Tetragonal TaNbCuNi from first principles

This crystal was modelled from TaNbPdNi (P4mm) by replacing Pd by Cu.

r2SCAN: meta-GGA DFT (our DFT code), gave the structure
PBEsol: plane-wave DFT (our DFT code), relaxed for itself

Computing times, on virtual CPUs of a shared AMD EPYC server
Method | k-points | One run
r2SCAN (our DFT code) | 11×11×6 | 43 s on 1 CPU
PBEsol (our DFT code) | 11×11×6 | 31 s on 1 CPU
OFR2 (VASP) | 11×11×6 | not given
rSCAN (VASP) | 11×11×6 | not given
HSE06 (our DFT code) | 9×9×5 | 60 s on 2 CPUs
HISS+SOC (our DFT code) | 9×9×5 | 2.3 min on 8 CPUs
One run is the wall time to compute the 4-atom cell from scratch, at fixed geometry with those k-points, plus any analysis of its bands, orbitals and charges, which differs between methods.

The properties listed below are for a state with no moment on Ni. The plasma energy is the unscreened one, from the bands' slopes on the Fermi surface, which was sampled on a fine grid of its own, and not on the k-mesh. It is not the plasmon's energy, which is shifted by transitions between bands. Among metals that have been measured, Drude fits to optical data mostly come within 10% of such values for simple and noble metals. They are up to about 40% lower for transition metals and their compounds, and lower still for strongly correlated ones. The mean over directions is a root mean square, and can be far from the value in any one direction: here the values in the basal plane and along c differ by a factor of up to 1.5. Spin-orbit coupling can matter with Ta: in tests on metals with 5d elements, it lowered the plasma energy by 5% typically and 17% at most. The product ρλ of resistivity and mean free path follows from the Fermi surface alone, which was sampled on a fine grid of its own, and not on the k-mesh. It assumes one mean free path λ for all electrons, and gives neither ρ nor λ by itself. The smaller it is, the less resistivity a thin film's or wire's surfaces add. As a guide to real films it is rough: among metals that have been measured, fits to resistivity against thickness match it for some, and are larger for most, at times tenfold. The mean over directions is a harmonic one, and can be far from the value in any one direction: here the values in the basal plane and along c differ by a factor of up to 2.3. Spin-orbit coupling can matter with Ta: in tests on W and Pt, it raised ρλ by 10 to 25%.

{"space_group": "P4mm (No. 99)", "abc_angstrom": [3.152, 3.152, 5.901], "angles": [90, 90, 90], "sites": [["Ni", "1b", 0.5, 0.5, 0.7747], ["Nb", "1b", 0.5, 0.5, 0.3133], ["Cu", "1a", 0, 0, 0.558], ["Ta", "1a", 0, 0, 0.9989]]}

Property | Method and value
Formation energy (eV/atom) | r2SCAN gives −0.039, PBEsol gives −0.044
Volume per atom (Å³) | r2SCAN gives 14.66, PBEsol gives 14.42
Drude plasma energy (mean over directions), in eV | r2SCAN gives 3.78, PBEsol gives 3.86
Resistivity times mean free path, ρλ (mean over directions), in 10⁻¹⁶ Ω m² | r2SCAN gives 15.1, PBEsol gives 14.1

It has no band gap in r2SCAN, and the states at the Fermi level are mainly Nb d and Ta d. It has none in HSE06 or HISS+SOC either.

At 0 K, PBEsol finds no imaginary vibration at the zone centre, though the machine-learned potential PET-OMat-S finds it unstable against strain.